Relaxed structures: Zr2CuS4

One point defect at a time was put into Zr2CuS4: S vacancy; Cu vacancy. The perfect cell has 28 atoms. Its lattice was held, and the atoms relaxed.

A neutral S vacancy in Zr2CuS4 (I41/amd), 28-atom cell, relaxed in r2SCAN (VASP):
27
Lattice="5.2018 0 -5.2018 5.2018 0 5.2018 0 -10.4036 0" pbc="T T T"
S 3.965 -9.087 -3.899
S 3.873 -3.871 -3.849
S 3.836 -1.127 -1.366
S 6.515 -9.093 -1.281
Zr 6.855 -6.606 -1.318
S 6.394 -4.027 -1.308
S 1.353 -3.871 -1.329
Zr 3.863 -3.522 -1.338
S 1.303 -9.087 -1.237
Cu 5.203 -10.377 0.002
Cu 0.124 -5.109 0.124
S 6.434 -6.448 1.232
S 3.894 -4.027 1.192
Zr 9.095 -1.23 1.196
Zr 1.346 -9.09 1.346
S 3.92 -9.093 1.314
Zr 6.504 -3.856 1.303
S 1.267 -1.293 1.267
S 6.491 -1.31 1.289
S 1.367 -6.51 1.367
Zr 3.884 -6.606 1.653
Cu 7.446 -8.106 2.244
Cu 2.546 -2.727 2.546
Zr 3.919 -9.17 3.919
S 3.853 -1.363 3.853
Zr 6.397 -1.23 3.893
S 4.083 -6.529 4.083

A neutral S vacancy in Zr2CuS4 (I41/amd), 28-atom cell, relaxed in PBEsol (VASP):
27
Lattice="5.1468 0 -5.1468 5.1468 0 5.1468 0 -10.2935 0" pbc="T T T"
S 3.925 -8.975 -3.841
S 3.836 -3.83 -3.831
S 3.787 -1.092 -1.36
S 6.452 -9.007 -1.262
Zr 6.766 -6.541 -1.28
S 6.316 -3.991 -1.308
S 1.315 -3.83 -1.311
Zr 3.804 -3.479 -1.343
S 1.305 -8.975 -1.222
Cu 5.139 -10.269 -0.008
Cu 0.13 -5.067 0.13
S 6.392 -6.349 1.245
S 3.839 -3.991 1.169
Zr 9.002 -1.214 1.175
Zr 1.322 -9.025 1.322
S 3.884 -9.007 1.305
Zr 6.434 -3.773 1.287
S 1.263 -1.306 1.263
S 6.418 -1.259 1.272
S 1.364 -6.444 1.364
Zr 3.867 -6.541 1.619
Cu 7.386 -7.994 2.24
Cu 2.512 -2.728 2.512
S 3.794 -1.368 3.794
Zr 3.893 -9.092 3.893
Zr 6.322 -1.214 3.855
S 4.043 -6.473 4.043

A neutral Cu vacancy in Zr2CuS4 (I41/amd), 28-atom cell, relaxed in r2SCAN (VASP):
{"group": "P-4m2", "cell": {"a": 7.356, "c": 10.404}, "sites": [["Cu", "1b", 0.5, 0.5, 0], ["Cu", "2g", 0, 0.5, 0.7487], ["S", "4j", 0, 0.2477, 0.8772], ["S", "4j", 0, 0.2549, 0.3722], ["S", "4k", 0.2463, 0.5, 0.1261], ["S", "4k", 0.2553, 0.5, 0.6235], ["Zr", "4j", 0, 0.249, 0.1271], ["Zr", "4k", 0.2445, 0.5, 0.375]]}

A neutral Cu vacancy in Zr2CuS4 (I41/amd), 28-atom cell, relaxed in PBEsol (VASP):
{"group": "P-4m2", "cell": {"a": 7.279, "c": 10.293}, "sites": [["Cu", "1b", 0.5, 0.5, 0], ["Cu", "2g", 0, 0.5, 0.7497], ["S", "4j", 0, 0.2492, 0.8773], ["S", "4j", 0, 0.2516, 0.3745], ["S", "4k", 0.2476, 0.5, 0.126], ["S", "4k", 0.2541, 0.5, 0.625], ["Zr", "4j", 0, 0.2489, 0.1284], ["Zr", "4k", 0.2444, 0.5, 0.376]]}
